Relaxed structures from a DFT study of Ba on W's site in WSe2 (P63/mmc)

They can include metastable forms and reference structures, such as a clean host or a free molecule. Learned potentials proposed many of the starting structures, and made any amorphous part.

A periodic cell (BaSe36W17, charge +1, atomic moments summing to 0.8 μB), relaxed in DD-RSH-CAM:
54
Lattice="9.9001 0 0 4.95 8.5737 0 0 0 13.1509" pbc="T T T"
Se 7.71 0.641 1.439
Se 2.189 0.661 1.448
Se 9.92 4.429 1.455
Se 4.956 0.924 1.585
Se 8.302 6.698 1.62
Se 11.522 6.696 1.587
Se 3.261 3.786 1.714
Se 6.638 3.781 1.734
Se 4.943 6.714 1.739
Ba 9.884 1.897 2.647
W 3.453 1.839 3.346
W 8.243 4.916 3.323
W 11.574 4.924 3.342
W 6.734 7.537 3.321
W 13.045 7.515 3.348
W 9.91 7.627 3.33
W 6.432 1.824 3.351
W 4.927 4.742 3.351
Se 1.76 0.884 4.908
Se 8.128 0.879 4.906
Se 6.647 3.791 4.941
Se 9.899 3.943 4.914
Se 4.957 6.714 4.938
Se 3.253 3.783 4.959
Se 8.293 6.691 5.041
Se 4.941 0.913 5.081
Se 11.51 6.677 5.077
Se 3.296 1.903 8.213
Se 6.603 1.901 8.21
Se 9.9 1.904 8.216
Se 4.95 4.761 8.201
Se 8.253 4.758 8.211
Se 11.546 4.758 8.212
Se 6.599 7.625 8.212
Se 9.901 7.622 8.214
Se 13.199 7.624 8.21
W 4.956 0.959 9.846
W 3.309 3.816 9.843
W 6.601 3.816 9.841
W 4.955 6.667 9.84
W 8.255 6.671 9.843
W 11.556 6.671 9.844
W 1.654 0.959 9.854
W 8.257 0.958 9.851
W 9.905 3.814 9.853
Se 3.305 1.91 11.48
Se 6.596 1.91 11.479
Se 9.898 1.905 11.495
Se 4.951 4.762 11.483
Se 8.24 4.764 11.478
Se 11.558 4.764 11.478
Se 6.597 7.611 11.478
Se 9.9 7.618 11.479
Se 13.203 7.612 11.477

A periodic cell (BaSe36W17), relaxed in DD-RSH-CAM:
54
Lattice="9.9001 0 0 4.95 8.5737 0 0 0 13.1509" pbc="T T T"
Se 2.103 0.702 1.444
Se 7.8 0.698 1.442
Se 9.909 4.325 1.448
Se 4.957 0.922 1.578
Se 8.304 6.693 1.611
Se 11.52 6.69 1.589
Se 3.246 3.78 1.713
Se 6.642 3.784 1.724
Se 4.944 6.718 1.726
Ba 9.899 1.903 2.898
W 3.468 1.83 3.327
W 6.425 1.821 3.331
W 4.928 4.744 3.329
W 8.243 4.935 3.309
W 11.566 4.935 3.324
W 6.754 7.525 3.3
W 13.035 7.517 3.325
W 9.908 7.627 3.318
Se 3.248 3.781 4.929
Se 6.647 3.79 4.914
Se 4.956 6.72 4.907
Se 1.844 0.833 4.962
Se 8.053 0.838 4.958
Se 9.894 4.032 4.973
Se 8.296 6.693 5.031
Se 4.944 0.913 5.069
Se 11.509 6.679 5.06
Se 3.298 1.904 8.208
Se 6.601 1.903 8.206
Se 9.9 1.904 8.206
Se 4.949 4.762 8.197
Se 8.25 4.76 8.207
Se 11.548 4.76 8.207
Se 6.598 7.622 8.208
Se 9.9 7.622 8.211
Se 13.199 7.622 8.205
W 1.653 0.958 9.847
W 4.955 0.959 9.844
W 8.257 0.958 9.845
W 3.309 3.816 9.84
W 6.6 3.816 9.839
W 9.905 3.813 9.846
W 4.954 6.666 9.838
W 8.253 6.671 9.841
W 11.557 6.671 9.842
Se 3.302 1.908 11.478
Se 6.599 1.909 11.477
Se 9.898 1.905 11.487
Se 4.95 4.761 11.482
Se 8.242 4.762 11.475
Se 11.556 4.762 11.476
Se 6.596 7.613 11.476
Se 9.9 7.618 11.478
Se 13.203 7.615 11.475

A periodic cell (BaSe36W17, charge -1, atomic moments summing to 0.8 μB), relaxed in DD-RSH-CAM:
54
Lattice="9.9001 0 0 4.95 8.5737 0 0 0 13.1509" pbc="T T T"
Se 2.006 0.764 1.48
Se 7.951 0.78 1.499
Se 4.982 0.927 1.546
Se 9.917 4.222 1.484
Se 8.308 6.701 1.629
Se 11.536 6.714 1.561
Se 3.226 3.771 1.699
Se 6.641 3.798 1.705
Se 4.955 6.695 1.706
Ba 9.937 1.931 3.21
W 3.49 1.808 3.3
W 6.448 1.823 3.299
W 4.918 4.732 3.298
W 8.266 4.901 3.296
W 11.556 4.965 3.301
W 13.057 7.538 3.295
W 6.727 7.563 3.289
W 9.94 7.652 3.298
Se 3.232 3.773 4.899
Se 6.641 3.799 4.888
Se 4.959 6.698 4.884
Se 8.007 0.811 5.044
Se 8.302 6.703 4.967
Se 11.54 6.716 5.038
Se 1.953 0.796 5.059
Se 4.983 0.924 5.052
Se 9.916 4.155 5.068
Se 3.313 1.913 8.225
Se 6.613 1.913 8.224
Se 9.913 1.912 8.22
Se 4.961 4.77 8.215
Se 8.258 4.769 8.224
Se 11.564 4.77 8.223
Se 6.609 7.626 8.224
Se 9.91 7.628 8.227
Se 13.214 7.629 8.223
W 1.666 0.964 9.862
W 4.967 0.966 9.862
W 8.269 0.965 9.862
W 3.321 3.824 9.86
W 6.611 3.823 9.86
W 9.916 3.822 9.861
W 4.965 6.674 9.86
W 8.263 6.678 9.861
W 11.569 6.679 9.86
Se 3.313 1.914 11.498
Se 6.614 1.914 11.499
Se 9.912 1.913 11.504
Se 4.962 4.769 11.505
Se 8.257 4.769 11.497
Se 11.566 4.771 11.496
Se 6.608 7.624 11.498
Se 9.912 7.625 11.496
Se 13.214 7.626 11.498

A periodic cell (BaSe36W17, charge -2), relaxed in DD-RSH-CAM:
54
Lattice="9.9001 0 0 4.95 8.5737 0 0 0 13.1509" pbc="T T T"
Se 1.966 0.774 1.482
Se 7.998 0.806 1.504
Se 4.989 0.919 1.516
Se 9.907 4.191 1.48
Se 11.536 6.734 1.534
Se 8.284 6.698 1.644
Se 3.188 3.751 1.694
Se 6.621 3.796 1.699
Se 4.943 6.67 1.699
W 3.5 1.776 3.284
W 6.438 1.814 3.283
Ba 9.945 1.938 3.284
W 4.89 4.713 3.285
W 8.266 4.868 3.285
W 11.53 4.994 3.284
W 13.058 7.531 3.285
W 6.682 7.574 3.285
W 9.945 7.661 3.284
Se 3.187 3.751 4.874
Se 6.621 3.795 4.869
Se 4.943 6.669 4.873
Se 8.284 6.698 4.925
Se 11.536 6.733 5.036
Se 1.966 0.774 5.085
Se 7.998 0.806 5.064
Se 4.989 0.918 5.052
Se 9.907 4.19 5.091
Se 3.301 1.906 8.222
Se 6.6 1.905 8.221
Se 9.9 1.905 8.216
Se 4.948 4.762 8.212
Se 8.244 4.761 8.22
Se 11.552 4.763 8.22
Se 6.595 7.617 8.221
Se 9.896 7.62 8.223
Se 13.202 7.622 8.219
W 1.653 0.956 9.86
W 4.954 0.957 9.861
W 8.256 0.958 9.86
W 3.308 3.816 9.859
W 6.597 3.815 9.859
W 9.903 3.815 9.859
W 4.951 6.665 9.859
W 8.249 6.67 9.859
W 11.555 6.673 9.858
Se 3.3 1.906 11.499
Se 6.602 1.905 11.501
Se 9.9 1.906 11.503
Se 4.949 4.761 11.507
Se 8.244 4.761 11.497
Se 11.552 4.764 11.496
Se 6.595 7.617 11.499
Se 9.897 7.617 11.496
Se 13.201 7.621 11.498

A periodic cell (BaSe36W17, charge -3, atomic moments summing to 0.9 μB), relaxed in DD-RSH-CAM:
54
Lattice="9.9001 0 0 4.95 8.5737 0 0 0 13.1509" pbc="T T T"
Se 1.927 0.786 1.48
Se 8.005 0.814 1.493
Se 9.892 4.147 1.48
Se 4.974 0.922 1.558
Se 8.27 6.689 1.63
Se 11.534 6.716 1.569
Se 3.226 3.772 1.702
Se 6.608 3.802 1.685
Se 4.944 6.677 1.685
W 3.431 1.776 3.282
W 6.476 1.838 3.282
Ba 9.919 1.921 3.309
W 4.919 4.744 3.283
W 8.249 4.863 3.284
W 11.499 4.94 3.283
W 6.675 7.57 3.286
W 9.921 7.643 3.283
W 13.091 7.551 3.286
Se 3.225 3.771 4.863
Se 6.608 3.801 4.879
Se 4.943 6.675 4.887
Se 8.272 6.689 4.936
Se 4.975 0.921 5.005
Se 11.532 6.714 4.996
Se 1.945 0.776 5.103
Se 7.988 0.803 5.09
Se 9.892 4.166 5.103
Se 3.302 1.905 8.219
Se 6.6 1.905 8.218
Se 9.901 1.905 8.213
Se 4.949 4.761 8.209
Se 8.244 4.761 8.218
Se 11.553 4.762 8.216
Se 6.596 7.617 8.219
Se 9.898 7.62 8.219
Se 13.202 7.622 8.215
W 1.655 0.955 9.859
W 4.954 0.957 9.86
W 8.257 0.957 9.859
W 3.308 3.815 9.86
W 6.597 3.814 9.86
W 9.904 3.815 9.858
W 4.951 6.665 9.859
W 8.25 6.669 9.859
W 11.556 6.671 9.858
Se 3.3 1.904 11.503
Se 6.603 1.903 11.504
Se 9.901 1.905 11.504
Se 4.949 4.761 11.509
Se 8.246 4.76 11.499
Se 11.552 4.763 11.5
Se 6.596 7.617 11.501
Se 9.899 7.617 11.499
Se 13.201 7.62 11.5

A periodic cell (BaSe36W17, charge -4), relaxed in DD-RSH-CAM:
54
Lattice="9.9001 0 0 4.95 8.5737 0 0 0 13.1509" pbc="T T T"
Se 1.899 0.797 1.488
Se 7.974 0.796 1.48
Se 9.886 4.109 1.488
Se 4.943 0.923 1.596
Se 8.252 6.676 1.628
Se 11.521 6.685 1.603
Se 3.262 3.792 1.702
Se 6.601 3.8 1.68
Se 4.94 6.679 1.684
W 3.379 1.81 3.29
W 6.478 1.845 3.286
Ba 9.87 1.885 3.308
W 4.939 4.76 3.289
W 8.242 4.852 3.286
W 11.504 4.877 3.289
W 13.092 7.545 3.294
W 6.667 7.567 3.294
W 9.892 7.62 3.289
Se 3.263 3.791 4.877
Se 6.604 3.799 4.892
Se 4.94 6.675 4.903
Se 4.946 0.922 4.981
Se 8.255 6.673 4.95
Se 11.519 6.682 4.976
Se 1.912 0.787 5.107
Se 7.96 0.785 5.114
Se 9.888 4.124 5.102
Se 3.302 1.906 8.225
Se 6.601 1.906 8.225
Se 9.902 1.907 8.223
Se 4.95 4.764 8.217
Se 8.244 4.763 8.224
Se 11.553 4.764 8.222
Se 6.596 7.618 8.224
Se 9.899 7.621 8.226
Se 13.202 7.624 8.222
W 1.658 0.955 9.869
W 4.955 0.961 9.871
W 8.257 0.958 9.869
W 3.309 3.817 9.87
W 6.598 3.815 9.87
W 9.905 3.82 9.869
W 4.953 6.667 9.87
W 8.249 6.67 9.869
W 11.559 6.671 9.868
Se 3.301 1.906 11.517
Se 6.603 1.904 11.517
Se 9.902 1.907 11.514
Se 4.95 4.763 11.523
Se 8.246 4.762 11.513
Se 11.552 4.764 11.514
Se 6.597 7.617 11.515
Se 9.9 7.619 11.512
Se 13.201 7.621 11.513

A periodic cell (BaSe36W17, atomic moments summing to 1.6 μB), relaxed in DD-RSH-CAM:
54
Lattice="9.9001 0 0 4.95 8.5737 0 0 0 13.1509" pbc="T T T"
Se 2.107 0.669 1.45
Se 9.889 4.37 1.449
Se 7.845 0.714 1.461
Se 4.977 0.922 1.555
Se 8.303 6.708 1.607
Se 11.531 6.72 1.565
Se 3.205 3.754 1.709
Se 6.616 3.786 1.71
Se 4.938 6.67 1.717
Ba 9.933 1.936 2.879
W 3.477 1.784 3.322
W 6.446 1.821 3.316
W 4.904 4.715 3.318
W 8.231 4.896 3.3
W 11.538 4.966 3.316
W 6.7 7.537 3.302
W 13.063 7.53 3.314
W 9.927 7.644 3.305
Se 3.213 3.762 4.913
Se 6.627 3.792 4.909
Se 4.946 6.678 4.908
Se 1.836 0.841 4.973
Se 8.111 0.867 4.952
Se 9.899 4.045 4.981
Se 8.289 6.695 4.989
Se 4.98 0.909 5.067
Se 11.528 6.717 5.054
Se 3.298 1.903 8.215
Se 6.602 1.903 8.214
Se 9.899 1.904 8.214
Se 4.948 4.76 8.205
Se 8.248 4.76 8.214
Se 11.548 4.761 8.214
Se 6.597 7.62 8.215
Se 9.898 7.62 8.217
Se 13.201 7.623 8.213
W 3.308 3.815 9.848
W 6.599 3.815 9.848
W 4.953 6.665 9.847
W 8.252 6.67 9.85
W 11.556 6.672 9.849
W 1.653 0.956 9.853
W 4.956 0.957 9.85
W 8.257 0.958 9.854
W 9.904 3.814 9.853
Se 3.302 1.906 11.484
Se 6.598 1.907 11.486
Se 9.9 1.905 11.494
Se 4.948 4.76 11.49
Se 8.241 4.761 11.483
Se 11.555 4.763 11.483
Se 6.595 7.613 11.483
Se 9.899 7.618 11.484
Se 13.202 7.615 11.484

A periodic cell (BaSe36W17, charge -1, atomic moments summing to 2.6 μB), relaxed in DD-RSH-CAM:
54
Lattice="9.9001 0 0 4.95 8.5737 0 0 0 13.1509" pbc="T T T"
Se 1.948 0.786 1.492
Se 7.96 0.793 1.49
Se 9.9 4.166 1.503
Se 4.953 0.928 1.58
Se 8.28 6.702 1.61
Se 11.534 6.706 1.588
Se 3.27 3.794 1.683
Se 6.625 3.799 1.676
Se 4.949 6.704 1.69
W 3.407 1.82 3.285
W 6.486 1.83 3.274
Ba 9.888 1.897 3.282
W 4.945 4.76 3.285
W 8.258 4.884 3.28
W 11.53 4.898 3.282
W 6.709 7.566 3.29
W 9.911 7.631 3.284
W 13.079 7.559 3.295
Se 3.269 3.794 4.885
Se 6.629 3.793 4.881
Se 4.952 6.698 4.893
Se 4.97 0.925 4.984
Se 8.291 6.682 4.959
Se 11.526 6.687 4.983
Se 1.951 0.78 5.068
Se 7.966 0.783 5.078
Se 9.903 4.155 5.077
Se 3.301 1.906 8.223
Se 6.6 1.907 8.223
Se 9.901 1.905 8.218
Se 4.949 4.762 8.216
Se 8.246 4.762 8.223
Se 11.552 4.763 8.221
Se 6.598 7.619 8.223
Se 9.898 7.62 8.223
Se 13.201 7.621 8.222
W 1.655 0.958 9.86
W 4.955 0.958 9.86
W 8.258 0.959 9.86
W 3.308 3.817 9.86
W 6.6 3.816 9.86
W 9.905 3.816 9.859
W 4.954 6.668 9.859
W 8.252 6.672 9.86
W 11.556 6.673 9.859
Se 3.301 1.906 11.498
Se 6.6 1.906 11.498
Se 9.9 1.906 11.501
Se 4.949 4.762 11.503
Se 8.247 4.762 11.496
Se 11.552 4.764 11.496
Se 6.596 7.618 11.496
Se 9.899 7.62 11.496
Se 13.202 7.62 11.496

A periodic cell (BaSe36W17, charge -2, atomic moments summing to 1.7 μB), relaxed in DD-RSH-CAM:
54
Lattice="9.9001 0 0 4.95 8.5737 0 0 0 13.1509" pbc="T T T"
Se 1.94 0.786 1.49
Se 7.972 0.794 1.498
Se 9.9 4.151 1.492
Se 4.959 0.925 1.573
Se 8.288 6.692 1.601
Se 11.526 6.696 1.579
Se 3.261 3.79 1.696
Se 6.629 3.799 1.686
Se 4.952 6.7 1.685
W 3.425 1.812 3.284
W 6.472 1.836 3.285
Ba 9.906 1.909 3.284
W 4.947 4.762 3.284
W 8.252 4.901 3.286
W 11.531 4.917 3.285
W 13.08 7.546 3.284
W 6.717 7.552 3.283
W 9.911 7.631 3.284
Se 3.262 3.79 4.873
Se 6.628 3.798 4.883
Se 4.953 6.701 4.884
Se 4.959 0.923 4.996
Se 8.287 6.693 4.968
Se 11.528 6.695 4.99
Se 1.941 0.786 5.076
Se 7.972 0.794 5.07
Se 9.9 4.149 5.079
Se 3.301 1.907 8.221
Se 6.599 1.906 8.221
Se 9.9 1.905 8.216
Se 4.949 4.763 8.213
Se 8.246 4.762 8.22
Se 11.552 4.763 8.219
Se 6.597 7.619 8.221
Se 9.898 7.622 8.222
Se 13.201 7.621 8.219
W 1.654 0.957 9.86
W 4.954 0.959 9.861
W 8.256 0.958 9.86
W 3.307 3.816 9.86
W 6.599 3.816 9.86
W 9.904 3.815 9.859
W 4.953 6.667 9.859
W 8.251 6.671 9.859
W 11.556 6.671 9.858
Se 3.3 1.906 11.501
Se 6.601 1.906 11.5
Se 9.9 1.906 11.503
Se 4.949 4.762 11.506
Se 8.246 4.761 11.498
Se 11.552 4.763 11.498
Se 6.597 7.618 11.499
Se 9.9 7.619 11.498
Se 13.201 7.62 11.498
